Computed properties of Nb4VGe (Amm2)

This crystal was built from V5Ge (Cmmm) by replacing 80% of the V by Nb in an ordered pattern.

r2SCAN: meta-GGA DFT (our DFT code), gave the structure
HSE06: hybrid DFT (our DFT code), relaxed for itself
PBEsol: plane-wave DFT (our DFT code), relaxed for itself
PET-MAD-S 1.6: machine-learned potential, relaxed for itself

Computing times, on virtual CPUs of a shared AMD EPYC server
Method | k-points | One run
r2SCAN (our DFT code) | 9×9×11 | 2.2 min on 1 CPU
PBEsol (our DFT code) | 9×9×11 | 71 s on 1 CPU
OFR2 (VASP) | 9×9×11 | not given
revTPSS (VASP) | 9×9×11 | not given
HSE06 (our DFT code) | 7×7×9 | 55 s on 6 CPUs
PET-MAD-S 1.6 | n/a | under 1 s on 1 CPU
One run is the wall time to compute the 6-atom cell from scratch, at fixed geometry with those k-points, plus any analysis of its bands, orbitals and charges, which differs between methods.

HSE06 tends to make a metal's bands too wide and its moments too large, so a GGA is often nearer to measurement. The density of states is a broadened average over interpolated bands, and can be 20% or more from the value at the Fermi level itself.

The crystal is orthorhombic (Amm2). Its primitive cell in extended XYZ format, in Å:
6
Lattice="2.1892 -6.6871 0 2.1892 6.6871 0 0 0 3.4222" pbc="T T T"
Nb 2.189 -6.604 0
Nb 2.189 -2.271 0
Nb 2.189 2.214 0
Nb 2.189 4.536 1.711
V 2.189 -4.541 1.711
Ge 2.189 -0.022 1.711

At 0 K, r2SCAN finds no imaginary vibration at the zone centre, though PBEsol finds it unstable against strain.

Property | r2SCAN | HSE06 | PBEsol | PET-MAD-S 1.6
Formation energy (eV/atom) | −0.165 | −0.220 | −0.155 | −0.166
Volume per atom (Å³) | 16.70 | 16.53 | 16.27 | 16.75
Density of states within 0.4 eV of E_F (states/eV per atom) | 0.90 | 0.68 | 0.96 | n/a

It has no band gap in r2SCAN, and the states at the Fermi level are mainly Nb d and V d. It has none in HSE06 either.